Tetragonal Ba4Sb2S from first principles

This crystal was modelled from Ca4Sb2S (I4/mmm) by replacing Ca by Ba.

r2SCAN: meta-GGA DFT (our DFT code), gave the structure
HSE06: hybrid DFT (our DFT code), relaxed for itself
PBEsol: plane-wave DFT (VASP), relaxed for itself
r2SCAN+SOC: meta-GGA DFT (our DFT code), relaxed for itself

Computing times, on virtual CPUs of a shared AMD EPYC server
Method | k-points | One run
r2SCAN (our DFT code) | 5×5×5 | 49 s on 1 CPU
r2SCAN (VASP) | 5×5×5 | not given
PBEsol (VASP) | 5×5×5 | not given
r2SCAN+SOC (our DFT code) | 5×5×5 | 58 s on 2 CPUs
HSE06 (our DFT code) | 5×5×5 | 54 s on 4 CPUs
MN12-SX (VASP) | 3×3×3 | not given
One run is the wall time to compute the 7-atom cell from scratch, at fixed geometry with those k-points, plus any analysis of its bands, orbitals and charges, which differs between methods.

A machine-learned potential finds that this structure, once disturbed, distorts and gains at least 48 meV per atom. The formation energy's elemental references include the S8 molecule.

The crystal is tetragonal (I4/mmm). Its primitive cell in extended XYZ format, in Å:
7
Lattice="0 -5.8096 0 -5.8096 0 0 2.9048 -2.9048 -9.1128" pbc="T T T"
S 0 0 0
Ba 0 -2.905 0
Ba -2.905 0 0
Ba -2.905 -2.905 -5.851
Ba 0 -5.81 -3.262
Sb -2.905 -2.905 -2.415
Sb 0 -5.81 -6.698

Property | r2SCAN | HSE06 | PBEsol | r2SCAN+SOC
Band gap (eV) | 0.97 | 1.20 | 0.57 | 0.86
Formation energy (eV/atom) | −1.507 | −1.424 | −1.246 | −1.508
Volume per atom (Å³) | 43.94 | 43.64 | 42.03 | 43.92
Harmonic-mean electron mass (m_e) | 0.317 | 0.305 | 0.263 | 0.313
Harmonic-mean hole mass (m_e) | 0.67 | 0.61 | 0.53 | 0.48

In r2SCAN the gap is indirect; the valence edge is mainly Sb p. AK13 in the program VASP disagrees on the harmonic-mean hole mass, giving 1.20 m_e.

At 0 K, the machine-learned potential PET-MAD-S 1.6 finds a vibration that is very soft or unstable.